Relaxed structures: Ca2MnSbO6

In Ca2MnSbO6, one Mn atom in 4 was replaced by Zn, Cd or Pt. All runs used one cell of 40 atoms, in which the atoms and the lattice relaxed.

Ca2MnSbO6 (P21/m), spin-polarized, not the ground state, relaxed in HISS:
{"group": "P2_1/m", "cell": {"a": 5.503, "b": 7.55, "c": 5.581, "beta": 94.43}, "sites": [["Ca", "2e", 0.0198, 0.25, 0.5576], ["Ca", "2e", 0.4895, 0.75, 0.963], ["Mn", "2a", 0, 0, 0], ["O", "2e", 0.0755, 0.75, 0.0326], ["O", "2e", 0.4031, 0.75, 0.5354], ["O", "4f", 0.1992, 0.0446, 0.2952], ["O", "4f", 0.3214, 0.0482, 0.7759], ["Sb", "2d", 0.5, 0, 0.5]]}

Zn substituting for Mn in Ca2MnSbO6 (P21/m), 1 in 4, spin-polarized, not the ground state, relaxed in r2SCAN:
40
Lattice="5.1981 -0.0172 5.6945 -0.0128 7.7089 -0.0117 -5.6469 0.0015 5.4062" pbc="T T T"
Mn 0 0 0
Zn -0.006 3.854 -0.006
O 1.064 4.211 1.718
O 1.054 7.302 1.656
Ca -0.192 1.95 2.398
O -2.303 5.782 2.511
Sb -2.823 0.001 2.703
Sb -2.83 3.855 2.697
Sb 2.599 -0.009 2.847
Sb 2.593 3.846 2.841
O 2.05 1.909 2.975
Ca -0.045 5.763 3.104
O -1.277 0.355 3.862
O -1.231 3.53 3.89
O -3.928 4.242 4.228
O -3.976 7.336 4.264
O 1.475 4.195 4.448
O 1.444 7.331 4.401
Ca -2.94 1.917 5.271
Ca 2.551 1.934 5.378
O -0.662 5.802 5.392
Mn -0.231 3.847 5.544
O 4.746 5.886 5.518
Mn -0.224 -0.008 5.55
O -5.207 1.807 5.571
O 0.2 1.891 5.697
Ca -3.013 5.76 5.711
Ca 2.479 5.776 5.818
O -1.936 3.498 6.641
O -1.906 0.362 6.688
O 3.514 0.357 6.825
O 3.467 3.451 6.861
O 0.77 4.163 7.199
O 0.816 7.339 7.227
Ca -0.417 1.93 7.985
O -2.512 5.784 8.114
O 1.841 1.912 8.578
Ca -0.269 5.744 8.691
O -1.516 0.391 9.432
O -1.526 3.483 9.371

Zn substituting for Mn in Ca2MnSbO6 (P21/m), 1 in 4, spin-polarized, not the ground state, relaxed in PBEsol:
40
Lattice="5.1783 -0.0155 5.6882 -0.0101 7.7193 -0.0117 -5.6073 -0.0003 5.3837" pbc="T T T"
Mn 0 0 0
Zn -0.005 3.86 -0.006
O 1.045 7.291 1.648
O 1.049 4.233 1.713
Ca -0.195 1.948 2.378
O -2.26 5.787 2.48
Sb -2.804 0 2.692
Sb -2.809 3.86 2.686
Sb 2.589 -0.008 2.844
Sb 2.584 3.852 2.838
O 2.022 1.913 2.975
Ca -0.033 5.768 3.118
O -1.246 0.36 3.869
O -1.203 3.521 3.876
O -3.903 4.269 4.227
O -3.956 7.326 4.255
O 1.426 7.338 4.417
O 1.461 4.21 4.458
Ca -2.898 1.917 5.246
Ca 2.542 1.934 5.362
O -0.651 5.797 5.378
Mn -0.215 -0.008 5.536
Mn -0.22 3.852 5.53
O 4.71 5.908 5.504
O -5.149 1.795 5.557
O 0.211 1.907 5.682
Ca -2.981 5.77 5.699
Ca 2.459 5.787 5.814
O -1.865 0.365 6.644
O -1.9 3.493 6.602
O 3.517 0.378 6.805
O 3.463 3.434 6.833
O 0.764 4.183 7.184
O 0.807 7.343 7.191
Ca -0.406 1.936 7.942
O -2.462 5.79 8.085
O 1.821 1.916 8.58
Ca -0.244 5.755 8.682
O -1.488 3.47 9.347
O -1.484 0.413 9.412

Cd substituting for Mn in Ca2MnSbO6 (P21/m), 1 in 4, spin-polarized, not the ground state, relaxed in r2SCAN:
40
Lattice="5.2285 -0.0351 5.7637 -0.0147 7.7616 -0.0344 -5.6607 -0.014 5.4572" pbc="T T T"
Mn 0 0 0
Cd -0.007 3.881 -0.017
O 1.071 7.296 1.662
O 1.058 4.276 1.845
Ca -0.195 1.925 2.442
O -2.292 5.811 2.454
Sb -2.83 -0.007 2.729
Sb -2.838 3.874 2.711
Sb 2.614 -0.018 2.882
Sb 2.607 3.863 2.865
O 2.055 1.907 2.981
Ca -0.053 5.815 3.159
O -1.287 0.322 3.902
O -1.209 3.563 3.916
O -3.876 4.371 4.219
O -3.984 7.345 4.268
O 1.451 7.398 4.427
O 1.528 4.167 4.537
Ca -2.874 1.875 5.316
Ca 2.51 1.899 5.415
O -0.615 5.835 5.445
O 4.673 5.989 5.497
Mn -0.216 -0.025 5.61
Mn -0.223 3.856 5.593
O -5.12 1.724 5.69
O 0.168 1.878 5.742
Ca -2.957 5.813 5.772
Ca 2.427 5.838 5.871
O -1.975 3.545 6.649
O -1.898 0.314 6.76
O 3.537 0.367 6.919
O 3.429 3.341 6.968
O 0.763 4.149 7.27
O 0.84 7.39 7.285
Ca -0.394 1.897 8.028
O -2.502 5.806 8.206
O 1.845 1.901 8.733
Ca -0.251 5.788 8.744
O -1.504 3.437 9.342
O -1.518 0.417 9.525

Cd substituting for Mn in Ca2MnSbO6 (P21/m), 1 in 4, spin-polarized, not the ground state, relaxed in PBEsol:
40
Lattice="5.2081 -0.0332 5.7575 -0.0109 7.775 -0.0351 -5.6132 -0.0174 5.4283" pbc="T T T"
Mn 0 0 0
Cd -0.005 3.887 -0.018
O 1.062 7.294 1.653
O 1.052 4.305 1.832
Ca -0.197 1.918 2.422
O -2.245 5.816 2.42
Sb -2.807 -0.009 2.714
Sb -2.812 3.879 2.697
Sb 2.604 -0.017 2.879
Sb 2.599 3.871 2.861
O 2.03 1.914 2.977
Ca -0.041 5.823 3.169
O -1.253 0.328 3.903
O -1.177 3.555 3.904
O -3.847 4.409 4.208
O -3.958 7.344 4.259
O 1.435 7.409 4.441
O 1.504 4.183 4.547
Ca -2.824 1.872 5.288
Ca 2.504 1.897 5.397
O -0.601 5.838 5.428
O 4.643 6.009 5.484
Mn -0.203 -0.025 5.593
Mn -0.208 3.862 5.575
O -5.059 1.715 5.666
O 0.185 1.887 5.723
Ca -2.92 5.827 5.753
Ca 2.408 5.852 5.863
O -1.92 3.542 6.604
O -1.851 0.315 6.71
O 3.542 0.381 6.892
O 3.431 3.315 6.943
O 0.761 4.17 7.247
O 0.837 7.396 7.248
Ca -0.375 1.901 7.981
O -2.446 5.81 8.173
O 1.829 1.908 8.731
Ca -0.219 5.806 8.729
O -1.468 3.419 9.319
O -1.478 0.431 9.497

Pt substituting for Mn in Ca2MnSbO6 (P21/m), 1 in 4, spin-polarized, not the ground state, relaxed in r2SCAN:
40
Lattice="5.2466 -0.012 5.7802 -0.0174 7.7004 -0.0004 -5.6767 0.0134 5.4673" pbc="T T T"
Mn 0 0 0
Pt -0.009 3.85 0
O 0.97 4.219 1.764
O 1.042 7.325 1.757
Ca -0.185 1.894 2.459
O -2.288 5.764 2.571
Sb -2.838 0.007 2.734
Sb -2.847 3.857 2.733
Sb 2.623 -0.006 2.89
Sb 2.615 3.844 2.89
O 2.064 1.933 3.087
Ca -0.044 5.813 3.207
O -1.284 0.359 3.879
O -1.326 3.488 3.881
O -3.941 7.323 4.313
O 1.528 4.237 4.449
O -3.966 4.267 4.393
O 1.524 7.335 4.48
Ca -2.855 1.904 5.294
Ca 2.489 1.858 5.46
O -0.627 5.786 5.477
Mn -0.215 0.001 5.624
Mn -0.224 3.851 5.624
O 4.713 5.816 5.569
O -5.161 1.886 5.678
O 0.179 1.916 5.77
Ca -2.937 5.843 5.787
Ca 2.408 5.798 5.953
O -1.971 0.366 6.767
O -1.976 3.464 6.798
O 3.493 0.379 6.934
O 3.518 3.434 6.854
O 0.879 4.214 7.366
O 0.836 7.342 7.368
Ca -0.404 1.888 8.04
O -2.512 5.769 8.16
O 1.841 1.938 8.676
Ca -0.262 5.808 8.788
O -1.489 0.377 9.49
O -1.417 3.483 9.483

Pt substituting for Mn in Ca2MnSbO6 (P21/m), 1 in 4, spin-polarized, not the ground state, relaxed in PBEsol:
40
Lattice="5.2059 -0.0081 5.736 -0.0131 7.7073 0.001 -5.6679 0.0113 5.4575" pbc="T T T"
Mn 0 0 0
Pt -0.007 3.854 0.001
O 1.018 7.322 1.712
O 0.937 4.23 1.766
Ca -0.2 1.903 2.439
O -2.259 5.772 2.552
Sb -2.834 0.006 2.729
Sb -2.84 3.859 2.729
Sb 2.603 -0.004 2.868
Sb 2.596 3.85 2.869
O 2.027 1.93 3.08
Ca -0.041 5.818 3.203
O -1.271 0.369 3.896
O -1.311 3.476 3.897
O -3.953 7.319 4.312
O 1.499 4.246 4.442
O -3.963 4.293 4.388
O 1.485 7.335 4.46
Ca -2.856 1.909 5.277
Ca 2.45 1.863 5.43
O -0.641 5.787 5.446
O 4.672 5.832 5.523
Mn -0.231 0.002 5.597
Mn -0.238 3.855 5.597
O -5.147 1.878 5.671
O 0.166 1.924 5.749
Ca -2.925 5.848 5.764
Ca 2.381 5.801 5.917
O -1.96 0.376 6.734
O 3.488 3.418 6.807
O -1.974 3.464 6.752
O 3.478 0.391 6.883
O 0.836 4.235 7.298
O 0.796 7.341 7.299
Ca -0.435 1.892 7.992
O -2.503 5.78 8.115
O 1.784 1.938 8.643
Ca -0.275 5.807 8.755
O -1.412 3.481 9.429
O -1.493 0.388 9.483

Pt substituting for Mn in Ca2MnSbO6 (P21/m), 1 in 4, spin-polarized, not the ground state, relaxed in HSE06:
40
Lattice="5.2699 -0.0146 5.8037 -0.017 7.6898 -0.0044 -5.649 0.0104 5.4415" pbc="T T T"
Mn 0 0 0
Pt -0.009 3.845 -0.002
O 0.991 4.203 1.747
O 1.063 7.321 1.779
Ca -0.168 1.888 2.464
O -2.28 5.753 2.57
Sb -2.825 0.005 2.721
Sb -2.833 3.85 2.719
Sb 2.635 -0.007 2.902
Sb 2.626 3.838 2.9
O 2.084 1.933 3.096
Ca -0.032 5.8 3.199
O -1.286 0.359 3.857
O -1.324 3.479 3.855
O -3.925 7.321 4.298
O -3.95 4.248 4.378
O 1.542 4.237 4.442
O 1.544 7.329 4.488
Ca -2.828 1.898 5.282
Ca 2.515 1.85 5.477
O -0.598 5.775 5.473
Mn -0.19 -0.002 5.623
O -5.145 1.891 5.646
Mn -0.198 3.843 5.62
O 4.749 5.794 5.594
O 0.202 1.911 5.768
Ca -2.911 5.836 5.764
Ca 2.432 5.788 5.959
O -1.94 0.357 6.753
O -1.938 3.448 6.799
O 3.529 0.365 6.943
O 3.554 3.438 6.863
O 0.927 4.206 7.385
O 0.89 7.327 7.384
Ca -0.364 1.886 8.042
O -2.48 5.752 8.145
O 1.884 1.932 8.671
Ca -0.228 5.798 8.776
O -1.46 0.364 9.462
O -1.387 3.482 9.494
